Relaxed structures: HfGeO4

In HfGeO4, every Ge atom was replaced by Si or Zr. Each began in the structure of HfGeO4, and the atoms and the lattice relaxed within its symmetry.

HfSiO4 (I41/a), relaxed in PBE (Quantum ESPRESSO):
{"group": "I4_1/a", "origin": 2, "cell": {"a": 4.757, "c": 10.556}, "sites": [["Hf", "4a", 0, 0.25, 0.125], ["O", "16f", 0.1588, 0.0106, 0.2976], ["Si", "4b", 0, 0.25, 0.625]]}

HfSiO4 (I41/a), held on the lattice of HfGeO4, relaxed in PBE (Quantum ESPRESSO):
{"group": "I4_1/a", "origin": 2, "cell": {"a": 4.901, "c": 10.626}, "sites": [["Hf", "4a", 0, 0.25, 0.125], ["O", "16f", 0.1565, 0.0107, 0.2992], ["Si", "4b", 0, 0.25, 0.625]]}
